Computed properties of CaZn2GaSi (I-4m2)

This crystal was built from CaZn2AlSi (I-4m2) by replacing Al by Ga.

How was it computed?
We optimised the atoms and lattice with plane-wave r2SCAN in our DFT code, keeping the symmetry. For comparison we relaxed it with the hybrid HSE06 (our DFT code).

Computing times, on virtual CPUs of a shared AMD EPYC server
Method | k-points | One run
r2SCAN (our DFT code) | 9×9×9 | 50 s on 1 CPU
r2SCAN+SOC (our DFT code) | 9×9×9 | 5.5 min on 12 CPUs
HSE06 (our DFT code) | 7×7×7 | 40 s on 4 CPUs
One run is the wall time to compute the 5-atom cell from scratch, at fixed geometry with those k-points, plus any analysis of its bands, orbitals and charges, which differs between methods.

The plasma energy is the unscreened one, from the bands' slopes on the Fermi surface, which was sampled on a fine grid of its own, and not on the k-mesh. It is not the plasmon's energy, which is shifted by transitions between bands. Among metals that have been measured, Drude fits to optical data mostly come within 10% of such values for simple and noble metals. They are up to about 40% lower for transition metals and their compounds, and lower still for strongly correlated ones. The mean over directions is a root mean square, and can be far from the value in any one direction: here the values in the basal plane and along c differ by a factor of up to 3.0. The resistivity is only the part that phonons cause in a perfect, ordered crystal, by the Boltzmann equation with harmonic phonons and no thermal expansion. In tests, half of 74 compounds measured 1.1 to 2 times r2SCAN's value, or 1.2 to 2.1 times PBEsol's, in part from their defects. A quarter measured more, carbides often several times as much, and a few about a third less than was computed. The mean over directions is the inverse of the mean conductivity, and is near a polycrystal's value. HSE06 tends to make a metal's bands too wide and its moments too large, so a GGA is often nearer to measurement.

Where are the atoms?
The crystal is tetragonal, I-4m2 (No. 119), with a = 4.054 Å, c = 11.079 Å. Its sites are Ga 2d (1/2, 0, 1/4); Si 2c (0, 1/2, 1/4); Ca 2a (0, 0, 0); Zn 4e (0, 0, 0.3901).

What does the calculation predict?
Formation energy (eV/atom): r2SCAN gives −0.297, HSE06 gives −0.245
Volume per atom (Å³): r2SCAN gives 18.21, HSE06 gives 18.66
Resistivity from phonons at 300 K (mean over directions), in μΩ cm: r2SCAN gives 15.7
Drude plasma energy (mean over directions), in eV: r2SCAN gives 5.56

It has no band gap in r2SCAN. It has none in HSE06 either. GAM in the program VASP disagrees on the formation energy, giving 0.013 eV/atom.

What is known of its stability?
At 0 K, r2SCAN finds no imaginary vibration in a supercell of 320 atoms.